Relaxed structures: Sn3Pt2S10

In Sn3Pt2S10, every S atom was replaced by Se or Te. Each began in the structure of Sn3Pt2S10, and the atoms and the lattice relaxed within its symmetry.

Sn3Pt2S10 (P-3m1), relaxed in rev-vdW-DF2 (VASP):
{"group": "P-3m1", "cell": {"a": 3.641, "c": 27.45}, "sites": [["Pt", "2c", 0, 0, 0.0863], ["S", "2d", "1/3", "2/3", 0.1299], ["S", "2d", "1/3", "2/3", 0.3384], ["S", "2d", "1/3", "2/3", 0.5546], ["S", "2d", "1/3", "2/3", 0.7708], ["S", "2d", "1/3", "2/3", 0.9569], ["Sn", "1b", 0, 0, 0.5], ["Sn", "2c", 0, 0, 0.2838]]}

Sn3Pt2Se10 (P-3m1), relaxed in rev-vdW-DF2 (VASP):
{"group": "P-3m1", "cell": {"a": 3.832, "c": 28.097}, "sites": [["Pt", "2c", 0, 0, 0.0867], ["Se", "2d", "1/3", "2/3", 0.132], ["Se", "2d", "1/3", "2/3", 0.3389], ["Se", "2d", "1/3", "2/3", 0.5575], ["Se", "2d", "1/3", "2/3", 0.7762], ["Se", "2d", "1/3", "2/3", 0.958], ["Sn", "1b", 0, 0, 0.5], ["Sn", "2c", 0, 0, 0.2818]]}

Sn3Pt2Te10 (P-3m1), relaxed in rev-vdW-DF2 (VASP):
{"group": "P-3m1", "cell": {"a": 4.152, "c": 28.624}, "sites": [["Pt", "2c", 0, 0, 0.089], ["Sn", "1b", 0, 0, 0.5], ["Sn", "2c", 0, 0, 0.2859], ["Te", "2d", "1/3", "2/3", 0.1361], ["Te", "2d", "1/3", "2/3", 0.349], ["Te", "2d", "1/3", "2/3", 0.5643], ["Te", "2d", "1/3", "2/3", 0.7789], ["Te", "2d", "1/3", "2/3", 0.9568]]}

Sn3Pt2Se10 (P-3m1), held on the lattice of Sn3Pt2S10, relaxed in r2SCAN+D3(BJ) (VASP):
{"group": "P-3m1", "cell": {"a": 3.612, "c": 27.993}, "sites": [["Pt", "2c", 0, 0, 0.0887], ["Se", "2d", "1/3", "2/3", 0.1369], ["Se", "2d", "1/3", "2/3", 0.3448], ["Se", "2d", "1/3", "2/3", 0.5581], ["Se", "2d", "1/3", "2/3", 0.7714], ["Se", "2d", "1/3", "2/3", 0.9587], ["Sn", "1b", 0, 0, 0.5], ["Sn", "2c", 0, 0, 0.2869]]}

Sn3Pt2Se10 (P-3m1), held on the lattice of Sn3Pt2S10, relaxed in rev-vdW-DF2 (VASP):
{"group": "P-3m1", "cell": {"a": 3.642, "c": 27.414}, "sites": [["Pt", "2c", 0, 0, 0.089], ["Se", "2d", "1/3", "2/3", 0.1385], ["Se", "2d", "1/3", "2/3", 0.3464], ["Se", "2d", "1/3", "2/3", 0.5605], ["Se", "2d", "1/3", "2/3", 0.7746], ["Se", "2d", "1/3", "2/3", 0.9597], ["Sn", "1b", 0, 0, 0.5], ["Sn", "2c", 0, 0, 0.2863]]}
